Relaxed structures: Nb3Sb

In Nb3Sb, every Sb atom was replaced by Ga, In or Sn. Each began in the structure of Nb3Sb, and the atoms and the lattice relaxed within its symmetry.

Nb3Sb (Pm-3n), relaxed in revPBE (SIESTA):
{"group": "Pm-3n", "cell": {"a": 5.332}, "sites": [["Nb", "6c", 0, 0.5, 0.25], ["Sb", "2a", 0, 0, 0]]}

Nb3Sn (Pm-3n), relaxed in revPBE (SIESTA):
{"group": "Pm-3n", "cell": {"a": 5.355}, "sites": [["Nb", "6c", 0, 0.5, 0.25], ["Sn", "2a", 0, 0, 0]]}

Nb3Ga (Pm-3n), held on the lattice of Nb3Sb, relaxed in r2SCAN (our DFT code):
{"group": "Pm-3n", "cell": {"a": 5.281}, "sites": [["Ga", "2a", 0, 0, 0], ["Nb", "6c", 0, 0.5, 0.25]]}

Nb3Ga (Pm-3n), held on the lattice of Nb3Sb, relaxed in PBEsol (our DFT code):
{"group": "Pm-3n", "cell": {"a": 5.237}, "sites": [["Ga", "2a", 0, 0, 0], ["Nb", "6c", 0, 0.5, 0.25]]}
